Relaxed structures: HfSe2

A uniaxial stress strained HfSe2 along [11-20]. Positive strain is tensile. The atoms and the rest of the lattice relaxed, so that the only stress is the imposed one.

HfSe2 (P-3m1), -1.6% uniaxial strain along [11-20], relaxed in PBE+D3(BJ) (VASP):
{"group": "C2/m", "cell": {"a": 6.452, "b": 3.654, "c": 6.095, "beta": 90.31}, "sites": [["Hf", "2a", 0, 0, 0], ["Se", "4i", 0.1669, 0.5, 0.7382]]}

HfSe2 (P-3m1), -0.8% uniaxial strain along [11-20], relaxed in PBE+D3(BJ) (VASP):
{"group": "C2/m", "cell": {"a": 6.442, "b": 3.684, "c": 6.088, "beta": 90.15}, "sites": [["Hf", "2a", 0, 0, 0], ["Se", "4i", 0.1668, 0.5, 0.7388]]}

HfSe2 (P-3m1), +0.8% uniaxial strain along [11-20], relaxed in PBE+D3(BJ) (VASP):
{"group": "C2/m", "cell": {"a": 6.421, "b": 3.743, "c": 6.073, "beta": 90.16}, "sites": [["Hf", "2a", 0, 0, 0], ["Se", "4i", 0.1665, 0.5, 0.2601]]}

HfSe2 (P-3m1), +1.6% uniaxial strain along [11-20], relaxed in PBE+D3(BJ) (VASP):
{"group": "C2/m", "cell": {"a": 6.411, "b": 3.773, "c": 6.065, "beta": 90.32}, "sites": [["Hf", "2a", 0, 0, 0], ["Se", "4i", 0.1665, 0.5, 0.2596]]}

HfSe2 (P-3m1), +1.6% uniaxial strain along [11-20], other dimensions held, relaxed in PBE+D3(BJ) (VASP):
{"group": "C2/m", "cell": {"a": 6.432, "b": 3.773, "c": 6.081, "beta": 90.0}, "sites": [["Hf", "2a", 0, 0, 0], ["Se", "4i", 0.1654, 0.5, 0.7413]]}
